Relaxed structures: Si2N2O

In Si2N2O, one Si atom in 12 was replaced by B, Al or Ge. All runs used one cell of 30 atoms, in which the atoms and the lattice relaxed.

B substituting for Si in Si2N2O (Cmc21), 1 in 12, spin-polarized, relaxed in r2SCAN (VASP):
30
Lattice="-4.8322 4.416 -2.7307 -4.8232 -4.4022 -2.7242 -4.8189 0.0009 5.4393" pbc="T T T"
O -8.623 0.009 -4.281
N -6.788 -2.503 -2.039
N -6.675 2.534 -2.013
Si -3.525 -2.845 -1.887
Si -3.506 2.85 -1.855
O -10.889 -0.002 -1.194
O -6.157 0.008 -1.201
Si -10.726 -1.583 -0.851
Si -5.969 -1.576 -0.85
N -9.047 -2.034 -0.761
Si -10.737 1.581 -0.834
Si -5.909 1.56 -0.804
N -4.279 -1.903 -0.673
N -9.098 2.046 -0.668
N -4.231 1.953 -0.565
N -11.48 -1.901 0.671
N -6.679 -1.906 0.687
N -11.501 1.897 0.681
N -6.691 1.889 0.688
Si -8.348 -1.592 0.784
Si -3.514 -1.432 0.823
Si -8.358 1.565 0.808
B -3.501 1.551 0.792
O -8.662 -0.017 1.023
O -3.75 0.144 1.06
Si -10.8 -2.854 1.929
Si -10.753 2.846 1.907
N -9.111 -2.485 2.041
N -9.091 2.442 2.09
O -6.165 -0.015 4.251

B substituting for Si in Si2N2O (Cmc21), 1 in 12, spin-polarized, relaxed in PBEsol (VASP):
30
Lattice="-4.8452 4.4388 -2.7425 -4.8297 -4.4174 -2.7352 -4.8271 0.004 5.4595" pbc="T T T"
O -8.646 0.013 -4.301
N -6.81 -2.499 -2.051
N -6.687 2.544 -2.022
Si -3.531 -2.856 -1.895
Si -3.516 2.859 -1.858
O -10.925 0.008 -1.201
O -6.172 0.01 -1.216
Si -10.728 -1.58 -0.858
Si -5.98 -1.574 -0.85
N -9.056 -2.034 -0.77
Si -10.761 1.594 -0.839
Si -5.912 1.569 -0.807
N -4.287 -1.914 -0.67
N -9.116 2.068 -0.669
N -4.234 1.961 -0.565
N -11.496 -1.902 0.67
N -6.691 -1.91 0.689
N -11.523 1.916 0.681
N -6.699 1.902 0.689
Si -8.371 -1.598 0.773
Si -3.515 -1.432 0.828
Si -8.373 1.573 0.811
B -3.522 1.575 0.799
O -8.687 -0.014 1.026
O -3.747 0.153 1.057
Si -10.817 -2.86 1.931
Si -10.771 2.864 1.914
N -9.127 -2.484 2.053
N -9.107 2.455 2.098
O -6.182 -0.013 4.272

Al substituting for Si in Si2N2O (Cmc21), 1 in 12, relaxed in r2SCAN (VASP):
30
Lattice="-4.8875 4.4723 -2.7559 -4.8984 -4.4881 -2.7623 -4.9019 -0.002 5.534" pbc="T T T"
O -8.65 -0.009 -4.43
N -6.702 -2.479 -2.09
N -6.798 2.445 -2.106
Si -3.57 -2.893 -1.952
Si -3.584 2.884 -1.95
O -11.23 -0.005 -1.085
O -6.234 -0.002 -1.075
Si -10.93 -1.582 -0.808
Si -6 -1.593 -0.83
Si -10.925 1.567 -0.822
Si -6.011 1.592 -0.83
N -4.33 -2.009 -0.683
N -9.232 1.871 -0.687
N -4.373 2.005 -0.738
N -9.276 -1.899 -0.623
N -11.712 -2.021 0.682
N -6.784 -1.993 0.674
N -11.685 1.998 0.679
N -6.79 2.012 0.674
Si -8.464 -1.568 0.837
Si -3.586 -1.64 0.837
Si -8.457 1.579 0.836
Al -3.57 1.552 0.865
O -3.836 -0.11 1.194
O -8.617 0.009 1.224
Si -10.905 -2.889 1.947
Si -10.922 2.889 1.942
N -9.219 -2.507 2.07
N -9.239 2.515 2.056
O -6.244 0.007 4.438

Al substituting for Si in Si2N2O (Cmc21), 1 in 12, relaxed in PBEsol (VASP):
30
Lattice="-4.8999 4.4936 -2.7653 -4.9113 -4.51 -2.7718 -4.9152 -0.0021 5.5541" pbc="T T T"
O -8.675 -0.01 -4.444
N -6.718 -2.49 -2.098
N -6.815 2.453 -2.115
Si -3.579 -2.908 -1.958
Si -3.593 2.897 -1.957
O -11.266 -0.005 -1.089
O -6.254 -0.002 -1.078
Si -10.958 -1.589 -0.811
Si -6.015 -1.601 -0.833
Si -10.953 1.574 -0.825
Si -6.025 1.6 -0.833
N -4.34 -2.021 -0.684
N -9.255 1.88 -0.688
N -4.382 2.016 -0.737
N -9.299 -1.911 -0.624
N -11.743 -2.034 0.683
N -6.801 -2.005 0.674
N -11.715 2.009 0.68
N -6.808 2.025 0.674
Si -8.485 -1.574 0.84
Si -3.595 -1.647 0.842
Si -8.479 1.585 0.84
Al -3.578 1.558 0.869
O -3.851 -0.11 1.202
O -8.64 0.009 1.233
Si -10.95 2.903 1.949
Si -10.933 -2.903 1.954
N -9.241 -2.517 2.078
N -9.263 2.524 2.065
O -6.264 0.007 4.453

Ge substituting for Si in Si2N2O (Cmc21), 1 in 12, relaxed in r2SCAN (VASP):
30
Lattice="-4.8707 4.457 -2.756 -4.8811 -4.4699 -2.7587 -4.8822 -0.004 5.5258" pbc="T T T"
O -8.66 -0.007 -4.375
N -6.666 -2.519 -2.076
N -6.758 2.487 -2.092
Si -3.559 2.886 -1.958
Si -3.552 -2.885 -1.936
O -11.183 -0.007 -1.137
O -6.248 -0.007 -1.131
Si -10.903 -1.575 -0.82
Si -5.971 -1.578 -0.818
Si -10.878 1.559 -0.826
Si -6.009 1.576 -0.84
N -4.341 1.947 -0.752
N -4.3 -1.957 -0.686
N -9.186 1.865 -0.693
N -9.226 -1.885 -0.635
N -11.649 -1.975 0.687
N -6.752 -1.966 0.678
N -11.63 1.955 0.682
N -6.752 1.963 0.679
Si -3.564 -1.626 0.839
Si -8.428 1.569 0.835
Ge -3.547 1.578 0.846
Si -8.422 -1.563 0.857
O -8.635 0.004 1.228
O -3.872 -0.093 1.267
Si -10.853 -2.893 1.918
Si -10.877 2.878 1.927
N -9.18 -2.519 2.072
N -9.194 2.524 2.052
O -6.247 0.002 4.378

Ge substituting for Si in Si2N2O (Cmc21), 1 in 12, relaxed in PBEsol (VASP):
30
Lattice="-4.8816 4.477 -2.765 -4.8915 -4.4894 -2.7679 -4.8928 -0.0036 5.544" pbc="T T T"
O -8.684 -0.007 -4.382
N -6.68 -2.532 -2.083
N -6.77 2.5 -2.099
Si -3.566 2.9 -1.962
Si -3.558 -2.899 -1.941
O -11.212 -0.006 -1.147
O -6.269 -0.007 -1.142
Si -10.925 -1.581 -0.824
Si -5.983 -1.584 -0.822
Si -10.901 1.565 -0.83
Si -6.021 1.581 -0.843
N -4.347 1.954 -0.751
N -4.307 -1.964 -0.688
N -9.204 1.877 -0.694
N -9.243 -1.896 -0.638
N -11.671 -1.983 0.689
N -6.764 -1.975 0.679
N -11.653 1.964 0.683
N -6.765 1.972 0.68
Si -3.571 -1.628 0.843
Si -8.446 1.575 0.839
Ge -3.553 1.582 0.849
Si -8.439 -1.569 0.859
O -8.661 0.004 1.235
O -3.889 -0.089 1.278
Si -10.876 -2.907 1.923
Si -10.9 2.893 1.933
N -9.198 -2.529 2.08
N -9.212 2.535 2.061
O -6.266 0.002 4.385
